Relaxed structures: PtNiSi2

A uniaxial stress strained PtNiSi2 along [001]. Positive strain is tensile. Indices refer to the conventional cell of the ordered crystal (Pmc21). The atoms and the rest of the lattice relaxed, so that the only stress is the imposed one.

PtNiSi2 (Pmc21), -1.5% uniaxial strain along [001], relaxed in PBE:
{"group": "Pmc2_1", "cell": {"a": 3.499, "b": 5.877, "c": 5.327}, "sites": [["Ni", "2a", 0, 0.0513, 0.5056], ["Pt", "2b", 0.5, 0.4311, 0.5004], ["Si", "2a", 0, 0.3124, 0.1748], ["Si", "2b", 0.5, 0.1446, 0.8191]]}

PtNiSi2 (Pmc21), -3% uniaxial strain along [001], relaxed in PBE:
{"group": "Pmc2_1", "cell": {"a": 3.522, "b": 5.897, "c": 5.245}, "sites": [["Ni", "2a", 0, 0.0509, 0.5066], ["Pt", "2b", 0.5, 0.431, 0.5003], ["Si", "2a", 0, 0.3133, 0.1742], ["Si", "2b", 0.5, 0.1425, 0.8189]]}

PtNiSi2 (Pmc21), -4.5% uniaxial strain along [001], relaxed in PBE:
{"group": "Pmc2_1", "cell": {"a": 3.547, "b": 5.919, "c": 5.164}, "sites": [["Ni", "2a", 0, 0.0502, 0.5076], ["Pt", "2b", 0.5, 0.4307, 0.5002], ["Si", "2a", 0, 0.3144, 0.1736], ["Si", "2b", 0.5, 0.1402, 0.8186]]}

PtNiSi2 (Pmc21), -4.5% uniaxial strain along [001], other dimensions held, relaxed in PBE:
{"group": "Pmc2_1", "cell": {"a": 3.476, "b": 5.86, "c": 5.164}, "sites": [["Ni", "2a", 0, 0.0531, 0.5088], ["Pt", "2b", 0.5, 0.4299, 0.4988], ["Si", "2a", 0, 0.3119, 0.1715], ["Si", "2b", 0.5, 0.1415, 0.8208]]}
